Relaxed structures: Hg3GeO4

In Hg3GeO4, every O atom was replaced by S or Se. Each began in the structure of Hg3GeO4, and the atoms and the lattice relaxed within its symmetry.

Hg3GeO4 (P1), relaxed in rVV10 (our DFT code) (doubtful):
8
Lattice="5.1959 -0.3357 -0.6147 0.8683 5.724 -0.0632 -0.6454 2.5877 4.9367" pbc="T T T"
Hg 3.037 2.354 -0.018
O 4.927 5.194 1.08
O 1.748 1.342 1.248
O 2.224 4.184 1.425
Ge 3.346 5.522 1.803
Hg 0.639 3.282 2.704
O 3.679 5.781 3.563
Hg 4.292 2.159 4.08

Hg3GeO4 (P1), relaxed in optPBE-vdW (VASP):
8
Lattice="5.3152 -0.3462 -0.5095 0.8771 5.7426 -0.0586 -0.5586 2.5866 4.9958" pbc="T T T"
Hg 3.115 2.368 0.033
O 5.022 5.135 1.17
O 1.861 1.32 1.308
O 2.31 4.203 1.523
Ge 3.451 5.526 1.879
Hg 0.724 3.323 2.794
O 3.794 5.81 3.629
Hg 4.511 2.151 4.261

Hg3GeO4 (P1), relaxed in HSE06+D3(BJ) (our DFT code):
8
Lattice="5.2104 -0.3491 -0.497 0.8454 5.597 -0.0709 -0.5562 2.5119 4.8586" pbc="T T T"
Hg 3.071 2.313 0.046
O 4.86 4.95 1.062
O 1.871 1.318 1.308
O 2.207 4.119 1.477
Ge 3.366 5.38 1.818
Hg 0.696 3.239 2.709
O 3.717 5.617 3.53
Hg 4.425 2.056 4.131

Hg3GeO4 (P1), relaxed in LDA (CP2K):
8
Lattice="5.0306 -0.3891 -0.6167 0.7594 5.573 -0.1711 -0.6872 2.4427 4.7302" pbc="T T T"
Hg 2.944 2.221 -0.046
O 4.667 4.948 0.908
O 1.712 1.255 1.241
O 2.021 4.04 1.216
Ge 3.146 5.301 1.622
Hg 0.522 3.208 2.536
O 3.488 5.488 3.33
Hg 4.089 2 3.875

Hg3GeS4 (P1), relaxed in r2SCAN+D3(BJ) (our DFT code):
8
Lattice="6.4527 -0.1248 -0.4101 1.464 6.0796 1.0785 -0.3646 3.6387 5.4908" pbc="T T T"
S 2.106 1.68 1.016
S 6.942 6.091 2.307
S 3.785 4.366 3.034
Ge 4.9 6.314 3.093
Hg 1.303 4.252 4.083
Hg 6.844 8.731 5.167
S 5.171 6.787 5.261
Hg 2.831 7.599 5.793

Hg3GeS4 (P1), relaxed in HSE06+D3(BJ) (our DFT code):
8
Lattice="6.3925 -0.1404 -0.4015 1.4361 6.0323 1.0776 -0.3676 3.6254 5.4161" pbc="T T T"
S 2.062 1.668 1.005
S 6.875 6.052 2.277
S 3.737 4.325 2.997
Ge 4.842 6.267 3.061
Hg 1.291 4.23 4.018
Hg 6.75 8.661 5.126
S 5.117 6.723 5.22
Hg 2.793 7.535 5.724

Hg3GeS4 (P1), relaxed in LDA (SIESTA):
8
Lattice="6.2988 -0.2089 -0.4811 1.331 5.9938 0.9981 -0.4869 3.6148 5.1406" pbc="T T T"
S 1.926 1.661 0.938
S 6.77 6.072 2.092
S 3.541 4.233 2.753
Ge 4.673 6.191 2.848
Hg 1.13 4.125 3.668
Hg 6.48 8.559 4.773
S 4.912 6.622 5.06
Hg 2.546 7.461 5.236

Hg3GeSe4 (C2), relaxed in optPBE-vdW (VASP) (doubtful: it relaxed to a cell whose proportions differ from the given one's by over 8%):
{"group": "C2", "cell": {"a": 12.059, "b": 6.493, "c": 8.303, "beta": 130.73}, "sites": [["Ge", "2a", 0, 0.8234, 0], ["Hg", "2b", 0, 0.5429, 0.5], ["Hg", "4c", 0.1836, 0.3338, 0.2598], ["Se", "4c", 0.0689, 0.0287, 0.299], ["Se", "4c", 0.2077, 0.6405, 0.0909]]}

Hg3GeSe4 (C2), relaxed in HSE06+D3(BJ) (our DFT code):
{"group": "C2", "cell": {"a": 11.141, "b": 6.334, "c": 7.479, "beta": 126.27}, "sites": [["Ge", "2a", 0, 0.8262, 0], ["Hg", "2b", 0, 0.5254, 0.5], ["Hg", "4c", 0.1866, 0.3359, 0.2638], ["Se", "4c", 0.0706, 0.0292, 0.3151], ["Se", "4c", 0.2095, 0.6453, 0.0792]]}

Hg3GeSe4 (C2), relaxed in LDA (SIESTA):
{"group": "C2", "cell": {"a": 10.261, "b": 6.405, "c": 6.905, "beta": 122.21}, "sites": [["Ge", "2b", 0, 0.1788, 0.5], ["Hg", "2a", 0, 0.8909, 0], ["Hg", "4c", 0.1861, 0.6916, 0.7484], ["Se", "4c", 0.0758, 0.3846, 0.8368], ["Se", "4c", 0.2351, 0.0174, 0.5878]]}
